Relaxed structures: CsTe2O6

In CsTe2O6, one Te atom in 8 (site 1 of 2) was replaced by As or Se. All runs used one cell of 36 atoms, in which the atoms and the lattice relaxed.

CsTe2O6 (R-3m), relaxed in r2SCAN:
{"group": "R-3m", "cell": {"a": 7.317, "c": 18.373}, "sites": [["Cs", "6c", 0, 0, 0.1227], ["O", "18h", 0.0608, 0.5304, 0.1014], ["O", "18h", 0.0734, 0.5367, 0.3518], ["Te", "3b", 0, 0, 0.5], ["Te", "9e", 0, 0.5, 0]]}

As substituting for Te (site 1 of 2) in CsTe2O6 (R-3m), 1 in 8, relaxed in r2SCAN:
{"group": "C2/m", "cell": {"a": 12.497, "b": 7.334, "c": 12.696, "beta": 109.81}, "sites": [["As", "2c", 0, 0, 0.5], ["Cs", "4i", 0.056, 0.5, 0.6799], ["Cs", "4i", 0.0619, 0, 0.1931], ["O", "4i", 0.0864, 0, 0.6527], ["O", "4i", 0.093, 0.5, 0.1576], ["O", "4i", 0.2104, 0.5, 0.5312], ["O", "4i", 0.2154, 0, 0.0339], ["O", "8j", 0.0892, 0.3075, 0.9648], ["O", "8j", 0.09, 0.1844, 0.4693], ["O", "8j", 0.2121, 0.3074, 0.3399], ["O", "8j", 0.2131, 0.1914, 0.8402], ["Te", "2b", 0, 0.5, 0], ["Te", "4e", 0.25, 0.25, 0], ["Te", "4f", 0.25, 0.25, 0.5], ["Te", "4i", 0.2452, 0, 0.7459]]}

As substituting for Te (site 1 of 2) in CsTe2O6 (R-3m), 1 in 8, relaxed in PBEsol:
{"group": "C2/m", "cell": {"a": 12.517, "b": 7.344, "c": 12.717, "beta": 109.8}, "sites": [["As", "2c", 0, 0, 0.5], ["Cs", "4i", 0.0548, 0.5, 0.6791], ["Cs", "4i", 0.0615, 0, 0.1934], ["O", "4i", 0.0853, 0, 0.6534], ["O", "4i", 0.092, 0.5, 0.1586], ["O", "4i", 0.2088, 0.5, 0.5317], ["O", "4i", 0.2145, 0, 0.0349], ["O", "8j", 0.0882, 0.3054, 0.9638], ["O", "8j", 0.089, 0.1858, 0.4686], ["O", "8j", 0.2107, 0.3056, 0.3389], ["O", "8j", 0.212, 0.1932, 0.8392], ["Te", "2b", 0, 0.5, 0], ["Te", "4e", 0.25, 0.25, 0], ["Te", "4f", 0.25, 0.25, 0.5], ["Te", "4i", 0.2452, 0, 0.7459]]}

Se substituting for Te (site 1 of 2) in CsTe2O6 (R-3m), 1 in 8, relaxed in r2SCAN:
{"group": "C2/m", "cell": {"a": 12.736, "b": 7.297, "c": 12.633, "beta": 109.34}, "sites": [["Cs", "4i", 0.0614, 0.5, 0.6837], ["Cs", "4i", 0.0647, 0, 0.1917], ["O", "4i", 0.0924, 0, 0.6632], ["O", "4i", 0.0986, 0.5, 0.1683], ["O", "4i", 0.2161, 0.5, 0.534], ["O", "4i", 0.2234, 0, 0.0391], ["O", "8j", 0.0951, 0.1978, 0.4643], ["O", "8j", 0.0958, 0.2941, 0.9652], ["O", "8j", 0.2182, 0.1933, 0.8408], ["O", "8j", 0.2202, 0.3036, 0.342], ["Se", "2c", 0, 0, 0.5], ["Te", "2b", 0, 0.5, 0], ["Te", "4e", 0.25, 0.25, 0], ["Te", "4f", 0.25, 0.25, 0.5], ["Te", "4i", 0.2468, 0, 0.7475]]}

Se substituting for Te (site 1 of 2) in CsTe2O6 (R-3m), 1 in 8, relaxed in PBEsol:
{"group": "C2/m", "cell": {"a": 12.715, "b": 7.321, "c": 12.677, "beta": 109.46}, "sites": [["Cs", "4i", 0.06, 0.5, 0.6828], ["Cs", "4i", 0.0638, 0, 0.192], ["O", "4i", 0.0908, 0, 0.6625], ["O", "4i", 0.0966, 0.5, 0.1664], ["O", "4i", 0.2144, 0.5, 0.5349], ["O", "4i", 0.2202, 0, 0.0388], ["O", "8j", 0.0936, 0.2965, 0.9641], ["O", "8j", 0.0937, 0.1974, 0.4647], ["O", "8j", 0.2168, 0.1953, 0.8396], ["O", "8j", 0.2173, 0.3023, 0.3407], ["Se", "2c", 0, 0, 0.5], ["Te", "2b", 0, 0.5, 0], ["Te", "4e", 0.25, 0.25, 0], ["Te", "4f", 0.25, 0.25, 0.5], ["Te", "4i", 0.2468, 0, 0.7475]]}
